Crystal record: Fe2Se3 (R-3c)

This crystal was modelled from Fe2O3 (R-3c) by replacing O by Se.

r2SCAN: meta-GGA DFT (VASP), gave the structure
PBEsol: plane-wave DFT (GPAW), relaxed for itself
PBEsol+SOC: plane-wave DFT (VASP), at the r2SCAN geometry
TPSS: meta-GGA DFT (VASP), at the r2SCAN geometry

Computing times, on virtual CPUs of a shared Intel Xeon server
Method | k-points | One run
r2SCAN (VASP) | 6×6×6 | not given
r2SCAN (GPAW) | 6×6×6 | 3 min on 8 CPUs
PBEsol (GPAW) | 6×6×6 | 2.4 min on 4 CPUs
PBEsol+SOC (VASP) | 6×6×6 | not given
TPSS (VASP) | 6×6×6 | not given
HSE06 (VASP) | 4×4×4 | not given
M06-SX (VASP) | 4×4×4 | not given
PBEsol+DMFT (w2dynamics) | 6×6×6 | not given
One run is the wall time to compute the 10-atom cell from scratch, at fixed geometry with those k-points, plus any analysis of its bands, orbitals and charges, which differs between methods. DMFT's k-points and times are for primitive cells, which can have fewer atoms, and one run covers its bands and all the iterations of its loop.

The properties listed below are for a state with no moment on Fe. The density of states is a broadened average over interpolated bands, and can be 20% or more from the value at the Fermi level itself.

Formation energy (eV/atom): r2SCAN gives −0.140, PBEsol gives −0.329
Volume per atom (Å³): r2SCAN gives 16.18, PBEsol gives 15.65
Density of states at E_F (states/eV per atom): r2SCAN gives 0.52, PBEsol gives 0.66, PBEsol+SOC gives 0.72, TPSS gives 0.65

It has no band gap in r2SCAN, and the states at the Fermi level are mainly Fe d. Dynamical mean-field theory (PBEsol+DMFT in w2dynamics; U = 7.2 eV and J = 0.82 eV on Fe d; a static U of 3 eV on Se p) describes the paramagnet at 600 K. Such results depend on U and J, and some true Mott insulators stay metals. The paramagnet is a Fermi liquid. It has a mass enhancement of 1.7 and no large unscreened d moment.

The crystal is trigonal, R-3c (No. 167, hexagonal axes), with a = 6.163 Å, c = 14.759 Å. Its sites are Se 18e (0, 0.6799, 1/4); Fe 12c (0, 0, 0.1606).